Relaxed structures: Co2Sb

Films of Co2Sb with (100) faces were cut to different thicknesses. Each has the bulk's composition, and bare surfaces. The in-plane lattice was held at the bulk's, and all atoms relaxed.

The (100) surface of Co2Sb (P4/nmm), 3.7 Å film, spin-polarized, relaxed in PBEsol (VASP):
6
Lattice="3.7138 0 0 0 6.0022 0 0 0 14.8574" pbc="T T F"
Sb 0 1.713 5.935
Co 1.857 5.822 6.806
Co 0 3.895 7.3
Co 1.857 2.107 7.558
Co 0 0.181 8.052
Sb 1.857 4.289 8.923

The (100) surface of Co2Sb (P4/nmm), 5.6 Å film, spin-polarized, relaxed in PBEsol (VASP):
9
Lattice="3.7138 0 0 0 6.0022 0 0 0 16.7149" pbc="T T F"
Sb 0 1.818 6.431
Co 0 4.507 6.544
Co 1.857 5.969 6.643
Co 0 0.015 8.357
Co 1.857 1.623 8.357
Sb 1.857 4.067 8.357
Co 1.857 5.969 10.072
Co 0 4.507 10.171
Sb 0 1.818 10.284

The (100) surface of Co2Sb (P4/nmm), 7.4 Å film, spin-polarized, relaxed in PBEsol (VASP):
12
Lattice="3.7138 0 0 0 6.0022 0 0 0 18.5723" pbc="T T F"
Sb 0 1.771 6.426
Co 0 4.494 6.488
Co 1.857 5.912 6.633
Co 1.857 1.603 8.319
Sb 1.857 4.096 8.408
Co 0 5.966 8.369
Co 1.857 0.036 10.203
Sb 0 1.906 10.164
Co 0 4.399 10.254
Co 0 0.09 11.939
Co 1.857 1.509 12.084
Sb 1.857 4.231 12.147

The (100) surface of Co2Sb (P4/nmm), 9.3 Å film, spin-polarized, relaxed in PBEsol (VASP):
15
Lattice="3.7138 0 0 0 6.0022 0 0 0 20.4298" pbc="T T F"
Sb 0 1.795 6.42
Co 0 4.509 6.498
Co 1.857 5.932 6.646
Co 1.857 1.622 8.311
Co 0 0.003 8.374
Sb 1.857 4.112 8.402
Co 1.857 0.056 10.215
Sb 0 1.877 10.215
Co 0 4.418 10.215
Sb 1.857 4.112 12.028
Co 0 0.003 12.056
Co 1.857 1.622 12.119
Co 1.857 5.932 13.784
Co 0 4.509 13.931
Sb 0 1.795 14.01
